Relaxed structures: Mg2Rh2Al

One point defect at a time was put into Mg2Rh2Al: Mg vacancy; Rh-on-Al antisite. The perfect cell has 40 atoms. Its lattice was held, and the atoms relaxed.

Mg2Rh2Al (P4/mbm), relaxed in PBEsol:
{"group": "P4/mbm", "cell": {"a": 6.288, "c": 4.112}, "sites": [["Al", "2b", 0, 0, 0.5], ["Mg", "4g", 0.1635, 0.3365, 0], ["Rh", "4h", 0.144, 0.644, 0.5]]}

A neutral Mg vacancy in Mg2Rh2Al (P4/mbm), 40-atom cell, relaxed in r2SCAN:
{"group": "Imm2", "cell": {"a": 8.909, "b": 16.502, "c": 8.909}, "sites": [["Al", "8e", 0.2468, 0.1231, 0.7478], ["Al", "8e", 0.2499, 0.1246, 0.2499], ["Mg", "2a", 0, 0, 0.3582], ["Mg", "2b", 0, 0.5, 0.3357], ["Mg", "2b", 0, 0.5, 0.6635], ["Mg", "4c", 0.1627, 0, 0.9983], ["Mg", "4c", 0.1678, 0.5, 0.0024], ["Mg", "4d", 0, 0.2507, 0.3345], ["Mg", "4d", 0, 0.2508, 0.6646], ["Mg", "8e", 0.1629, 0.2489, 0.9983], ["Rh", "4d", 0, 0.1231, 0.1462], ["Rh", "4d", 0, 0.1269, 0.8581], ["Rh", "4d", 0, 0.3761, 0.1444], ["Rh", "4d", 0, 0.3762, 0.8562], ["Rh", "8e", 0.1434, 0.1287, 0.4978], ["Rh", "8e", 0.1445, 0.3762, 0.4985]]}

A neutral Mg vacancy in Mg2Rh2Al (P4/mbm), 40-atom cell, relaxed in PBEsol:
{"group": "Imm2", "cell": {"a": 8.892, "b": 16.447, "c": 8.892}, "sites": [["Al", "8e", 0.2467, 0.1226, 0.7477], ["Al", "8e", 0.25, 0.1246, 0.2498], ["Mg", "2a", 0, 0, 0.3593], ["Mg", "2b", 0, 0.5, 0.3363], ["Mg", "2b", 0, 0.5, 0.6632], ["Mg", "4c", 0.1623, 0, 0.9984], ["Mg", "4c", 0.1675, 0.5, 0.0021], ["Mg", "4d", 0, 0.2506, 0.6643], ["Mg", "4d", 0, 0.2507, 0.3347], ["Mg", "8e", 0.1626, 0.2489, 0.9985], ["Rh", "4d", 0, 0.123, 0.1459], ["Rh", "4d", 0, 0.1262, 0.8582], ["Rh", "4d", 0, 0.3761, 0.8567], ["Rh", "4d", 0, 0.3761, 0.1442], ["Rh", "8e", 0.1431, 0.1287, 0.4979], ["Rh", "8e", 0.1442, 0.3761, 0.4984]]}

A neutral Rh-on-Al antisite in Mg2Rh2Al (P4/mbm), 40-atom cell, relaxed in r2SCAN:
{"group": "I4/m", "cell": {"a": 8.909, "c": 16.502}, "sites": [["Al", "2b", 0, 0, 0.5], ["Al", "4c", 0, 0.5, 0], ["Al", "4d", 0, 0.5, 0.25], ["Al", "4e", 0, 0, 0.2494], ["Mg", "16i", 0.0824, 0.2397, 0.1216], ["Mg", "16i", 0.0853, 0.2506, 0.3746], ["Rh", "2a", 0, 0, 0], ["Rh", "8h", 0.1041, 0.7533, 0.5], ["Rh", "8h", 0.1147, 0.7364, 0], ["Rh", "16i", 0.1066, 0.7497, 0.2501]]}

A neutral Rh-on-Al antisite in Mg2Rh2Al (P4/mbm), 40-atom cell, relaxed in PBEsol:
{"group": "I4/m", "cell": {"a": 8.892, "c": 16.447}, "sites": [["Al", "2b", 0, 0, 0.5], ["Al", "4c", 0, 0.5, 0], ["Al", "4d", 0, 0.5, 0.25], ["Al", "4e", 0, 0, 0.2496], ["Mg", "16i", 0.0828, 0.2396, 0.1215], ["Mg", "16i", 0.0858, 0.2504, 0.3745], ["Rh", "2a", 0, 0, 0], ["Rh", "8h", 0.1039, 0.753, 0.5], ["Rh", "8h", 0.115, 0.7369, 0], ["Rh", "16i", 0.1068, 0.7497, 0.2501]]}
